Relaxed structures: Zn2AsI

In Zn2AsI, every Zn atom was replaced by Mg, Cd or Hg. Each began in the structure of Zn2AsI, and the atoms and the lattice relaxed within its symmetry.

Zn2AsI (R3m), relaxed in vdW-DF-C09 (SIESTA):
{"group": "R3m", "cell": {"a": 4.166, "c": 20.844}, "sites": [["As", "3a", 0, 0, 0.6146], ["I", "3a", 0, 0, 0.1277], ["Zn", "3a", 0, 0, 0.2802], ["Zn", "3a", 0, 0, 0.7274]]}

Hg2AsI (R3m), unstable to distortion according to a learned potential, relaxed in vdW-DF-C09 (SIESTA):
{"group": "R3m", "cell": {"a": 4.468, "c": 21.408}, "sites": [["As", "3a", 0, 0, 0.3907], ["Hg", "3a", 0, 0, 0.2726], ["Hg", "3a", 0, 0, 0.716], ["I", "3a", 0, 0, 0.8707]]}
